Relaxed structures: TaTe4

Films of TaTe4 with (110) faces were cut to different thicknesses. Each has the bulk's composition, and bare surfaces. The in-plane lattice was held at the bulk's, and all atoms relaxed.

The (110) surface of TaTe4 (P4/mcc), 9.4 Å film, relaxed in PBE (GPAW):
20
Lattice="6.9115 0 0 0 9.3539 0 0 0 22.0213" pbc="T T F"
Te 3.456 4.042 6.781
Te 0 5.311 6.781
Te 0 2.682 7.824
Te 3.456 6.672 7.824
Ta 1.728 4.677 8.981
Ta 5.184 4.677 8.981
Te 3.456 2.448 9.571
Te 0 6.906 9.571
Te 0 0.914 10.839
Te 3.456 8.44 10.839
Te 0 3.763 11.183
Te 3.456 5.591 11.183
Te 3.456 2.229 12.45
Te 0 7.125 12.45
Ta 1.728 0 13.04
Ta 5.184 0 13.04
Te 0 1.995 14.197
Te 3.456 7.359 14.197
Te 3.456 0.634 15.24
Te 0 8.719 15.24

The (110) surface of TaTe4 (P4/mcc), 14.1 Å film, relaxed in PBE (GPAW):
30
Lattice="6.9115 0 0 0 9.3539 0 0 0 26.7137" pbc="T T F"
Te 3.456 4.102 6.643
Te 0 5.252 6.643
Te 0 2.663 7.622
Te 3.456 6.691 7.622
Ta 1.728 4.677 8.842
Ta 5.184 4.677 8.842
Te 3.456 2.461 9.513
Te 0 6.893 9.513
Te 0 3.858 11.016
Te 3.456 5.496 11.016
Te 0 0.929 11.204
Te 3.456 8.425 11.204
Te 3.456 2.13 12.496
Te 0 7.223 12.496
Ta 1.728 0 13.357
Ta 5.184 0 13.357
Te 0 2.13 14.217
Te 3.456 7.223 14.217
Te 3.456 0.929 15.51
Te 0 8.425 15.51
Te 3.456 3.858 15.697
Te 0 5.496 15.697
Te 0 2.461 17.201
Te 3.456 6.893 17.201
Ta 1.728 4.677 17.872
Ta 5.184 4.677 17.872
Te 3.456 2.663 19.091
Te 0 6.691 19.091
Te 0 4.102 20.071
Te 3.456 5.252 20.071

The (110) surface of TaTe4 (P4/mcc), 18.8 Å film, relaxed in PBE (GPAW):
40
Lattice="6.9115 0 0 0 9.3539 0 0 0 31.406" pbc="T T F"
Te 3.456 4.117 6.673
Te 0 5.237 6.673
Te 0 2.655 7.701
Te 3.456 6.699 7.701
Ta 1.728 4.677 8.879
Ta 5.184 4.677 8.879
Te 3.456 2.466 9.558
Te 0 6.887 9.558
Te 0 0.924 11.102
Te 0 3.834 11.065
Te 3.456 5.52 11.065
Te 3.456 8.43 11.102
Te 3.456 2.17 12.504
Te 0 7.184 12.504
Ta 1.728 0 13.274
Ta 5.184 0 13.274
Te 0 2.134 14.179
Te 3.456 7.219 14.179
Te 3.456 0.842 15.426
Te 0 8.511 15.426
Te 3.456 3.834 15.98
Te 0 5.519 15.98
Te 0 2.543 17.227
Te 3.456 6.811 17.227
Ta 1.728 4.677 18.132
Ta 5.184 4.677 18.132
Te 3.456 2.507 18.902
Te 0 6.847 18.902
Te 0 0.843 20.341
Te 0 3.753 20.304
Te 3.456 5.601 20.304
Te 3.456 8.511 20.341
Te 3.456 2.21 21.848
Te 0 7.143 21.848
Ta 1.728 0 22.527
Ta 5.184 0 22.527
Te 0 2.022 23.705
Te 3.456 7.332 23.705
Te 3.456 0.56 24.733
Te 0 8.794 24.733
